Relaxed structures: BaAgBi

In BaAgBi, one Ag atom in 8 was replaced by Mg, Cd or Au. All runs used one cell of 24 atoms, in which the atoms and the lattice relaxed.

BaAgBi (P4/nmm), relaxed in rMS-RPBEl (VASP):
{"group": "P4/nmm", "origin": 2, "cell": {"a": 5.064, "c": 7.852}, "sites": [["Ag", "2a", 0.25, 0.75, 0], ["Ba", "2c", 0.25, 0.25, 0.2989], ["Bi", "2c", 0.25, 0.25, 0.7866]]}

Mg substituting for Ag in BaAgBi (P4/nmm), 1 in 8, relaxed in r2SCAN (our DFT code):
{"group": "I-4m2", "cell": {"a": 10.191, "c": 15.467}, "sites": [["Ag", "2b", 0, 0, 0.5], ["Ag", "4f", 0, 0.5, 0.5008], ["Ag", "8g", 0.2434, 0.2434, 0], ["Ba", "8i", 0, 0.2493, 0.3549], ["Ba", "8i", 0, 0.2569, 0.8451], ["Bi", "8i", 0, 0.2453, 0.1119], ["Bi", "8i", 0, 0.2505, 0.607], ["Mg", "2a", 0, 0, 0]]}

Mg substituting for Ag in BaAgBi (P4/nmm), 1 in 8, relaxed in PBEsol (our DFT code):
{"group": "I-4m2", "cell": {"a": 9.996, "c": 15.317}, "sites": [["Ag", "2b", 0, 0, 0.5], ["Ag", "4f", 0, 0.5, 0.0001], ["Ag", "8g", 0.2436, 0.2436, 0], ["Ba", "8i", 0, 0.2489, 0.3538], ["Ba", "8i", 0, 0.2565, 0.8448], ["Bi", "8i", 0, 0.2479, 0.1122], ["Bi", "8i", 0, 0.2507, 0.6063], ["Mg", "2a", 0, 0, 0]]}

Mg substituting for Ag in BaAgBi (P4/nmm), 1 in 8, relaxed in r2SCAN+D3(BJ)-ATM (our DFT code):
{"group": "I-4m2", "cell": {"a": 10.118, "c": 15.398}, "sites": [["Ag", "2b", 0, 0, 0.5], ["Ag", "4f", 0, 0.5, 0.5004], ["Ag", "8g", 0.2438, 0.2438, 0], ["Ba", "8i", 0, 0.2493, 0.3537], ["Ba", "8i", 0, 0.2567, 0.8444], ["Bi", "8i", 0, 0.2455, 0.1124], ["Bi", "8i", 0, 0.2504, 0.6075], ["Mg", "2a", 0, 0, 0]]}

Mg substituting for Ag in BaAgBi (P4/nmm), 1 in 8, relaxed in rMS-RPBEl (VASP):
{"group": "I-4m2", "cell": {"a": 10.194, "c": 15.624}, "sites": [["Ag", "2b", 0, 0, 0.5], ["Ag", "4f", 0, 0.5, 0.5005], ["Ag", "8g", 0.2415, 0.2415, 0], ["Ba", "8i", 0, 0.2487, 0.3556], ["Ba", "8i", 0, 0.257, 0.8448], ["Bi", "8i", 0, 0.2475, 0.1102], ["Bi", "8i", 0, 0.251, 0.6035], ["Mg", "2a", 0, 0, 0]]}

Mg substituting for Ag in BaAgBi (P4/nmm), 1 in 8, relaxed in HSE06 (our DFT code):
{"group": "I-4m2", "cell": {"a": 10.128, "c": 15.599}, "sites": [["Ag", "2b", 0, 0, 0.5], ["Ag", "4f", 0, 0.5, 0.5007], ["Ag", "8g", 0.2454, 0.2454, 0], ["Ba", "8i", 0, 0.2491, 0.3524], ["Ba", "8i", 0, 0.256, 0.8442], ["Bi", "8i", 0, 0.2458, 0.1114], ["Bi", "8i", 0, 0.2504, 0.608], ["Mg", "2a", 0, 0, 0]]}

Cd substituting for Ag in BaAgBi (P4/nmm), 1 in 8, relaxed in r2SCAN (our DFT code):
{"group": "I-4m2", "cell": {"a": 10.216, "c": 15.436}, "sites": [["Ag", "2b", 0, 0, 0.5], ["Ag", "4f", 0, 0.5, 0.5003], ["Ag", "8g", 0.249, 0.249, 0.5], ["Ba", "8i", 0, 0.2487, 0.3523], ["Ba", "8i", 0, 0.2532, 0.8498], ["Bi", "8i", 0, 0.2503, 0.6098], ["Bi", "8i", 0, 0.2518, 0.1105], ["Cd", "2a", 0, 0, 0]]}

Cd substituting for Ag in BaAgBi (P4/nmm), 1 in 8, relaxed in PBEsol (our DFT code):
{"group": "I-4m2", "cell": {"a": 10.033, "c": 15.249}, "sites": [["Ag", "2b", 0, 0, 0.5], ["Ag", "4f", 0, 0.5, 0.5005], ["Ag", "8g", 0.25, 0.25, 0], ["Ba", "8i", 0, 0.2486, 0.3521], ["Ba", "8i", 0, 0.2527, 0.8493], ["Bi", "8i", 0, 0.2503, 0.6089], ["Bi", "8i", 0, 0.2529, 0.1105], ["Cd", "2a", 0, 0, 0]]}

Cd substituting for Ag in BaAgBi (P4/nmm), 1 in 8, relaxed in r2SCAN+D3(BJ)-ATM (our DFT code):
{"group": "I-4m2", "cell": {"a": 10.142, "c": 15.372}, "sites": [["Ag", "2b", 0, 0, 0.5], ["Ag", "4f", 0, 0.5, 0.5004], ["Ag", "8g", 0.2491, 0.2491, 0.5], ["Ba", "8i", 0, 0.2487, 0.3513], ["Ba", "8i", 0, 0.253, 0.8489], ["Bi", "8i", 0, 0.2503, 0.6104], ["Bi", "8i", 0, 0.2519, 0.1112], ["Cd", "2a", 0, 0, 0]]}

Cd substituting for Ag in BaAgBi (P4/nmm), 1 in 8, relaxed in rMS-RPBEl (VASP):
{"group": "I-4m2", "cell": {"a": 10.225, "c": 15.572}, "sites": [["Ag", "2b", 0, 0, 0.5], ["Ag", "4f", 0, 0.5, 0.5003], ["Ag", "8g", 0.2499, 0.2499, 0], ["Ba", "8i", 0, 0.2486, 0.3528], ["Ba", "8i", 0, 0.2533, 0.8497], ["Bi", "8i", 0, 0.2502, 0.6067], ["Bi", "8i", 0, 0.2526, 0.1081], ["Cd", "2a", 0, 0, 0]]}

Cd substituting for Ag in BaAgBi (P4/nmm), 1 in 8, relaxed in HSE06 (our DFT code):
{"group": "I-4m2", "cell": {"a": 10.16, "c": 15.569}, "sites": [["Ag", "2b", 0, 0, 0.5], ["Ag", "4f", 0, 0.5, 0.5005], ["Ag", "8g", 0.2493, 0.2493, 0.5], ["Ba", "8i", 0, 0.2483, 0.3508], ["Ba", "8i", 0, 0.2535, 0.8477], ["Bi", "8i", 0, 0.2504, 0.6095], ["Bi", "8i", 0, 0.2509, 0.1105], ["Cd", "2a", 0, 0, 0]]}

Au substituting for Ag in BaAgBi (P4/nmm), 1 in 8, relaxed in r2SCAN (our DFT code):
{"group": "I-4m2", "cell": {"a": 10.142, "c": 15.502}, "sites": [["Ag", "2b", 0, 0, 0.5], ["Ag", "4f", 0, 0.5, 0.0003], ["Ag", "8g", 0.2428, 0.2428, 0.5], ["Au", "2a", 0, 0, 0], ["Ba", "8i", 0, 0.2478, 0.8538], ["Ba", "8i", 0, 0.2493, 0.3485], ["Bi", "8i", 0, 0.2497, 0.612], ["Bi", "8i", 0, 0.2509, 0.1071]]}

Au substituting for Ag in BaAgBi (P4/nmm), 1 in 8, relaxed in PBEsol (our DFT code):
{"group": "I-4m2", "cell": {"a": 9.959, "c": 15.344}, "sites": [["Ag", "2b", 0, 0, 0.5], ["Ag", "4f", 0, 0.5, 0.5004], ["Ag", "8g", 0.2448, 0.2448, 0.5], ["Au", "2a", 0, 0, 0], ["Ba", "8i", 0, 0.248, 0.8524], ["Ba", "8i", 0, 0.2496, 0.3487], ["Bi", "8i", 0, 0.2498, 0.6107], ["Bi", "8i", 0, 0.2507, 0.1066]]}

Au substituting for Ag in BaAgBi (P4/nmm), 1 in 8, relaxed in r2SCAN+D3(BJ)-ATM (our DFT code):
{"group": "I-4m2", "cell": {"a": 10.072, "c": 15.427}, "sites": [["Ag", "2b", 0, 0, 0.5], ["Ag", "4f", 0, 0.5, 0.0002], ["Ag", "8g", 0.2431, 0.2431, 0.5], ["Au", "2a", 0, 0, 0], ["Ba", "8i", 0, 0.2479, 0.8528], ["Ba", "8i", 0, 0.2494, 0.3477], ["Bi", "8i", 0, 0.2497, 0.6127], ["Bi", "8i", 0, 0.2509, 0.1077]]}

Au substituting for Ag in BaAgBi (P4/nmm), 1 in 8, relaxed in rMS-RPBEl (VASP):
{"group": "I-4m2", "cell": {"a": 10.137, "c": 15.676}, "sites": [["Ag", "2b", 0, 0, 0.5], ["Ag", "4f", 0, 0.5, 0.5002], ["Ag", "8g", 0.2431, 0.2431, 0.5], ["Au", "2a", 0, 0, 0], ["Ba", "8i", 0, 0.2476, 0.8539], ["Ba", "8i", 0, 0.2495, 0.3489], ["Bi", "8i", 0, 0.2496, 0.609], ["Bi", "8i", 0, 0.2503, 0.1037]]}

Au substituting for Ag in BaAgBi (P4/nmm), 1 in 8, relaxed in HSE06 (our DFT code):
{"group": "I-4m2", "cell": {"a": 10.089, "c": 15.636}, "sites": [["Ag", "2b", 0, 0, 0.5], ["Ag", "4f", 0, 0.5, 0.0002], ["Ag", "8g", 0.2438, 0.2438, 0.5], ["Au", "2a", 0, 0, 0], ["Ba", "8i", 0, 0.248, 0.8519], ["Ba", "8i", 0, 0.2493, 0.3471], ["Bi", "8i", 0, 0.2496, 0.612], ["Bi", "8i", 0, 0.2501, 0.1073]]}
